Relaxed structures: La4MnOSe6

In La4MnOSe6, one La atom in 8 (site 1 of 2) was replaced by Sr or Hf. All runs used one cell of 24 atoms, in which the atoms and the lattice relaxed.

La4MnOSe6 (P63mc), spin-polarized, relaxed in r2SCAN (VASP):
{"group": "P6_3mc", "cell": {"a": 9.808, "c": 7.111}, "sites": [["La", "2b", "1/3", "2/3", 0.4999], ["La", "6c", 0.2, 0.3999, 0.0475], ["Mn", "2a", 0, 0, 0.2211], ["O", "2b", "1/3", "2/3", 0.1636], ["Se", "6c", 0.06, 0.53, 0.7626], ["Se", "6c", 0.1248, 0.2497, 0.4448]]}

Sr substituting for La (site 1 of 2) in La4MnOSe6 (P63mc), 1 in 8, spin-polarized, relaxed in r2SCAN (VASP):
{"group": "P3m1", "cell": {"a": 9.844, "c": 7.07}, "sites": [["La", "1c", "2/3", "1/3", 0.4981], ["La", "3d", 0.1317, 0.2634, 0.5463], ["La", "3d", 0.534, 0.068, 0.0491], ["Mn", "1b", "1/3", "2/3", 0.218], ["Mn", "1b", "1/3", "2/3", 0.7172], ["O", "1a", 0, 0, 0.6426], ["O", "1c", "2/3", "1/3", 0.1592], ["Se", "3d", 0.0893, 0.5446, 0.4505], ["Se", "3d", 0.2114, 0.4227, 0.9463], ["Se", "3d", 0.2861, 0.1431, 0.2662], ["Se", "3d", 0.3944, 0.1972, 0.7625], ["Sr", "1a", 0, 0, 0.0012]]}

Sr substituting for La (site 1 of 2) in La4MnOSe6 (P63mc), 1 in 8, spin-polarized, relaxed in PBEsol (VASP):
{"group": "P3m1", "cell": {"a": 9.7, "c": 6.955}, "sites": [["La", "1b", "1/3", "2/3", 0.4958], ["La", "3d", 0.2001, 0.4003, 0.0481], ["La", "3d", 0.4022, 0.2011, 0.5466], ["Mn", "1a", 0, 0, 0.223], ["Mn", "1a", 0, 0, 0.72], ["O", "1b", "1/3", "2/3", 0.1559], ["O", "1c", "2/3", "1/3", 0.6423], ["Se", "3d", 0.058, 0.529, 0.7607], ["Se", "3d", 0.1219, 0.2437, 0.4526], ["Se", "3d", 0.2429, 0.1215, 0.9471], ["Se", "3d", 0.522, 0.044, 0.2653], ["Sr", "1c", "2/3", "1/3", 0.0011]]}

Hf substituting for La (site 1 of 2) in La4MnOSe6 (P63mc), 1 in 8, spin-polarized, relaxed in r2SCAN (VASP):
{"group": "P3m1", "cell": {"a": 9.865, "c": 6.888}, "sites": [["Hf", "1c", "2/3", "1/3", 0.0337], ["La", "1b", "1/3", "2/3", 0.4921], ["La", "3d", 0.1983, 0.3967, 0.0345], ["La", "3d", 0.3997, 0.1998, 0.5642], ["Mn", "1a", 0, 0, 0.2118], ["Mn", "1a", 0, 0, 0.7134], ["O", "1b", "1/3", "2/3", 0.1526], ["O", "1c", "2/3", "1/3", 0.7468], ["Se", "3d", 0.0605, 0.5302, 0.7486], ["Se", "3d", 0.1262, 0.2525, 0.4425], ["Se", "3d", 0.2464, 0.1232, 0.9491], ["Se", "3d", 0.5404, 0.0808, 0.244]]}

Hf substituting for La (site 1 of 2) in La4MnOSe6 (P63mc), 1 in 8, spin-polarized, relaxed in PBEsol (VASP):
{"group": "P3m1", "cell": {"a": 9.703, "c": 6.781}, "sites": [["Hf", "1c", "2/3", "1/3", 0.028], ["La", "1b", "1/3", "2/3", 0.491], ["La", "3d", 0.1979, 0.3958, 0.0346], ["La", "3d", 0.3977, 0.1988, 0.5622], ["Mn", "1a", 0, 0, 0.2132], ["Mn", "1a", 0, 0, 0.721], ["O", "1b", "1/3", "2/3", 0.1501], ["O", "1c", "2/3", "1/3", 0.7353], ["Se", "3d", 0.0568, 0.5284, 0.748], ["Se", "3d", 0.1262, 0.2525, 0.4458], ["Se", "3d", 0.2484, 0.1242, 0.9532], ["Se", "3d", 0.5388, 0.0777, 0.243]]}
